Crystal record: Cd3InScO6 (R3m)

Cd3InScO6 was built from Zn3InAlO6 (R3m; itself made from Zn3In2O6 by substitution) by replacing Zn by Cd, then replacing Al by Sc.

Structure relaxed by PBEsol in the program VASP. Also run on that structure: r2SCAN (VASP). Relaxed separately: the machine-learned potential SevenNet-l3i5.

Computing times, on virtual CPUs of a shared server
Method | k-points | One run
PBEsol (VASP) | 8×8×8 | 4.8 min on 2 CPUs
r2SCAN (VASP) | 8×8×8 | 7.9 min on 4 CPUs
SevenNet-l3i5 | n/a | under 1 s on 1 CPU
One run is the wall time to compute the 11-atom cell from scratch, at fixed geometry with those k-points, plus any analysis of its bands, orbitals and charges, which differs between methods.

In PBEsol, the valence edge lies off the points of symmetry and was only roughly located, which at times puts the hole mass 10% or more off.

Property | PBEsol | SevenNet-l3i5 | r2SCAN
Band gap (eV) | 0.53 | n/a | 0.97
Formation energy (eV/atom) | −1.685 | −1.633 | n/a
Volume per atom (Å³) | 14.68 | 15.23 | n/a
Harmonic-mean electron mass (m_e) | 0.153 | n/a | 0.214
Harmonic-mean hole mass (m_e) | 1.13 | n/a | 1.22

In PBEsol the gap is nearly direct; the valence edge is mainly O p; the conduction edge is mainly Cd s and O s.

At 0 K, SevenNet-l3i5 finds it unstable, with imaginary vibration at the zone centre (down to 50i cm⁻¹).

The crystal is trigonal, R3m (No. 160, hexagonal axes), with a = 3.520 Å, c = 45.150 Å. Its sites are O 3a (0, 0, 0.0875), 3a (0, 0, 0.9156), 3a (0, 0, 0.8018), 3a (0, 0, 0.1833), 3a (0, 0, 0.6886), 3a (0, 0, 0.3150); Sc 3a (0, 0, 0.0019); Cd 3a (0, 0, 0.7371), 3a (0, 0, 0.2665), 3a (0, 0, 0.8672); In 3a (0, 0, 0.1355). Sc has 6 O at 2.22 to 2.23 Å; Cd has 4 O at 2.17 to 2.19 Å; In has 5 O at 2.03 to 2.16 Å.